Relaxed structures: Sr2BiNbO6

In Sr2BiNbO6, every Bi atom was replaced by Sc or La. Each began in the structure of Sr2BiNbO6, and the atoms and the lattice relaxed within its symmetry.

Sr2BiNbO6 (P4/mmm), unstable to distortion according to a learned potential, relaxed in PBEsol (VASP):
{"group": "P4/mmm", "cell": {"a": 4.225, "c": 8.406}, "sites": [["Bi", "1d", 0.5, 0.5, 0.5], ["Nb", "1c", 0.5, 0.5, 0], ["O", "2e", 0, 0.5, 0.5], ["O", "2f", 0, 0.5, 0], ["O", "2h", 0.5, 0.5, 0.2272], ["Sr", "2g", 0, 0, 0.244]]}

Sr2ScNbO6 (P4/mmm), unstable to distortion according to a learned potential, relaxed in PBEsol (VASP):
{"group": "P4/mmm", "cell": {"a": 4.032, "c": 8.108}, "sites": [["Nb", "1c", 0.5, 0.5, 0], ["O", "2e", 0, 0.5, 0.5], ["O", "2f", 0, 0.5, 0], ["O", "2h", 0.5, 0.5, 0.238], ["Sc", "1d", 0.5, 0.5, 0.5], ["Sr", "2g", 0, 0, 0.2784]]}

Sr2LaNbO6 (P4/mmm), unstable to distortion according to a learned potential, relaxed in PBEsol (VASP):
{"group": "P4/mmm", "cell": {"a": 4.292, "c": 8.589}, "sites": [["La", "1d", 0.5, 0.5, 0.5], ["Nb", "1c", 0.5, 0.5, 0], ["O", "2e", 0, 0.5, 0.5], ["O", "2f", 0, 0.5, 0], ["O", "2h", 0.5, 0.5, 0.2203], ["Sr", "2g", 0, 0, 0.2445]]}
